Relaxed structures: Fe7Co2PtNi4

In Fe7Co2PtNi4, one Co atom in 4 was replaced by Cu or Pd. All runs used one cell of 28 atoms, in which the atoms and the lattice relaxed.

Fe7Co2PtNi4 (P2/m), spin-polarized, relaxed in r2SCAN:
{"group": "P2/m", "cell": {"a": 5.911, "b": 3.382, "c": 8.291, "beta": 97.47}, "sites": [["Co", "2n", 0.0687, 0.5, 0.3503], ["Fe", "1d", 0.5, 0, 0], ["Fe", "2m", 0.0743, 0, 0.8637], ["Fe", "2m", 0.2028, 0, 0.578], ["Fe", "2m", 0.3505, 0, 0.271], ["Ni", "2n", 0.2137, 0.5, 0.0655], ["Ni", "2n", 0.3614, 0.5, 0.7912], ["Pt", "1h", 0.5, 0.5, 0.5]]}

Fe7Co2PtNi4 (P2/m), spin-polarized, relaxed in PBEsol (doubtful: it relaxed to a cell whose proportions differ from the given one's by over 8%):
{"group": "P2/m", "cell": {"a": 5.612, "b": 3.516, "c": 7.998, "beta": 97.68}, "sites": [["Co", "2n", 0.0619, 0.5, 0.3509], ["Fe", "1d", 0.5, 0, 0], ["Fe", "2m", 0.0747, 0, 0.861], ["Fe", "2m", 0.203, 0, 0.5772], ["Fe", "2m", 0.3462, 0, 0.2766], ["Ni", "2n", 0.2115, 0.5, 0.0682], ["Ni", "2n", 0.3619, 0.5, 0.7927], ["Pt", "1h", 0.5, 0.5, 0.5]]}

Cu substituting for Co in Fe7Co2PtNi4 (P2/m), 1 in 4, spin-polarized, relaxed in r2SCAN:
28
Lattice="-5.7888 3.4907 -0.0089 5.7888 3.4907 0.0089 1.1453 -3.4907 -8.0993" pbc="T T T"
Ni 2.296 -1.745 -7.579
Ni 2.295 1.745 -7.547
Fe 0.548 0.003 -6.993
Fe 0.548 3.488 -6.993
Ni -1.194 1.745 -6.417
Ni 4.592 1.745 -6.428
Fe -2.932 0.006 -5.9
Fe 2.857 -0.006 -5.891
Co 1.155 -1.745 -5.27
Co 1.1 1.745 -5.219
Fe -0.503 -0.049 -4.674
Fe -0.503 3.54 -4.674
Pt 3.438 1.745 -4.055
Pt -2.251 1.745 -4.045
Fe 1.68 -0.06 -3.414
Fe 1.68 3.551 -3.414
Cu 0.031 1.745 -2.831
Co 0.015 5.236 -2.831
Fe -1.711 3.52 -2.213
Fe 4.078 3.461 -2.204
Ni -3.428 1.745 -1.681
Ni 2.287 1.745 -1.704
Fe 0.579 -0.034 -1.108
Fe 0.579 3.525 -1.108
Ni -1.144 1.745 -0.56
Ni -1.185 5.236 -0.528
Fe -2.902 3.495 -0.009
Fe 2.886 3.487 0

Cu substituting for Co in Fe7Co2PtNi4 (P2/m), 1 in 4, spin-polarized, relaxed in PBEsol:
28
Lattice="-5.6194 3.54 -0.0053 5.6194 3.54 0.0053 1.1166 -3.54 -7.8912" pbc="T T T"
Fe -1.698 0.003 -7.889
Fe 3.921 -0.003 -7.883
Ni 2.224 -1.77 -7.361
Ni 2.226 1.77 -7.342
Fe 0.54 0.003 -6.789
Fe 0.54 3.537 -6.789
Ni -1.15 1.77 -6.255
Ni 4.476 1.77 -6.262
Fe -2.861 0.003 -5.717
Fe 2.758 -0.003 -5.712
Co 1.098 -1.77 -5.126
Co 1.06 1.77 -5.103
Fe -0.49 -0.033 -4.558
Fe -0.49 3.573 -4.558
Pt -2.215 1.77 -3.946
Pt 3.349 1.77 -3.947
Fe 1.634 -0.045 -3.35
Fe 1.634 3.585 -3.35
Cu 0.045 1.77 -2.771
Co 0.033 5.31 -2.768
Fe 3.963 3.517 -2.172
Fe -1.656 3.563 -2.177
Ni -3.345 1.77 -1.635
Ni 2.243 1.77 -1.643
Fe 0.573 -0.028 -1.089
Fe 0.573 3.568 -1.089
Ni -1.109 1.77 -0.553
Ni -1.129 5.31 -0.533

Pd substituting for Co in Fe7Co2PtNi4 (P2/m), 1 in 4, spin-polarized, relaxed in r2SCAN:
28
Lattice="-5.8509 3.4772 -0.0188 5.8509 3.4772 0.0188 1.1439 -3.4772 -8.1535" pbc="T T T"
Fe -1.787 0.006 -8.155
Fe 4.064 -0.006 -8.136
Ni 2.309 -1.739 -7.625
Ni 2.321 1.739 -7.59
Fe 0.546 0.001 -7.041
Fe 0.546 3.476 -7.041
Ni -1.215 1.739 -6.464
Ni 4.623 1.739 -6.46
Fe -2.975 0.007 -5.957
Fe 2.876 -0.007 -5.938
Co 1.148 -1.739 -5.314
Co 1.118 1.739 -5.288
Fe -0.535 -0.062 -4.739
Fe -0.535 3.539 -4.739
Pt -2.314 1.739 -4.102
Pt 3.457 1.739 -4.076
Fe 1.7 -0.092 -3.449
Fe 1.7 3.57 -3.449
Co 0.001 5.216 -2.857
Pd 0.04 1.739 -2.848
Fe 4.104 3.427 -2.197
Fe -1.747 3.528 -2.216
Ni -3.458 1.739 -1.699
Ni 2.339 1.739 -1.687
Fe 0.596 -0.06 -1.089
Fe 0.596 3.537 -1.089
Ni -1.17 1.739 -0.537
Ni -1.191 5.216 -0.521

Pd substituting for Co in Fe7Co2PtNi4 (P2/m), 1 in 4, spin-polarized, relaxed in PBEsol:
28
Lattice="-5.6638 3.5407 0 5.6638 3.5407 0 1.1328 -3.5407 -7.9332" pbc="T T T"
Fe -1.7 0.004 -7.919
Fe 3.964 -0.004 -7.919
Ni 2.252 -1.77 -7.403
Ni 2.263 1.77 -7.38
Fe 0.552 0.001 -6.826
Fe 0.552 3.539 -6.826
Ni -1.153 1.77 -6.288
Ni 4.504 1.77 -6.291
Fe -2.878 0.006 -5.756
Fe 2.786 -0.006 -5.756
Co 1.098 -1.77 -5.176
Co 1.087 1.77 -5.174
Fe -0.502 -0.049 -4.602
Fe -0.502 3.589 -4.602
Pt -2.256 1.77 -3.991
Pt 3.365 1.77 -3.973
Fe 1.661 -0.077 -3.38
Fe 1.661 3.618 -3.38
Pd 0.062 1.77 -2.778
Co 0.027 5.311 -2.781
Fe 3.978 3.503 -2.175
Fe -1.686 3.578 -2.175
Ni -3.362 1.77 -1.639
Ni 2.302 1.77 -1.627
Fe 0.587 -0.053 -1.073
Fe 0.587 3.593 -1.073
Ni -1.132 1.77 -0.516
Ni -1.127 5.311 -0.519
